Relaxed structures: In5As3Sb2

The amount of Pb in In5As3Sb2 was varied, by putting it in place of one In atom (site 5 of 5) in cells of 30 and 10 atoms. In each cell the atoms and the lattice relaxed.

Pb substituting for In (site 5 of 5) in In5As3Sb2 (R3m), 6.67% Pb, relaxed in PBEsol (VASP):
30
Lattice="6.6976 -3.8669 -0.0005 6.6961 3.8643 -0.0003 -2.2335 1.2895 18.0739" pbc="T T T"
As 8.926 0 0.005
In 2.231 -1.273 0.757
In 6.683 -1.296 0.757
In 4.472 2.571 0.757
Sb 2.235 -1.288 3.577
Sb 6.698 -1.293 3.576
Sb 4.461 2.578 3.577
In 4.465 -2.578 4.614
In 2.232 1.288 4.614
In 6.697 1.287 4.601
As 6.695 1.288 7.234
As 4.465 -2.578 7.25
As 2.232 1.288 7.25
In 4.467 0.001 8.019
In 8.924 0.001 8.017
In 6.696 3.861 8.019
Sb 4.48 0.005 10.853
Sb 8.913 0.007 10.851
Sb 6.698 3.848 10.853
In 2.25 -1.28 11.882
In 6.698 -1.309 11.882
In 4.447 2.586 11.873
As 6.699 -1.407 14.521
As 2.335 -1.232 14.522
As 4.363 2.634 14.514
Pb 6.696 1.288 15.318
In 2.234 1.289 15.404
In 11.161 1.284 15.404
As 4.462 -2.577 18.039
As 2.23 1.29 18.04

Pb substituting for In (site 5 of 5) in In5As3Sb2 (R3m), 20% Pb, relaxed in PBEsol (VASP):
10
Lattice="-4.5202 0 0 2.2601 -3.9146 0 2.2601 1.3049 18.1247" pbc="T T T"
As 0 0 0.043
In -2.26 -1.305 0.808
Sb -2.26 -1.305 3.631
In 0 -2.61 4.636
As 0 -2.61 7.278
In 0 0 8.017
Sb 0 0 10.86
In 2.26 -1.305 11.853
As 2.26 -1.305 14.509
Pb 0 -2.61 15.395
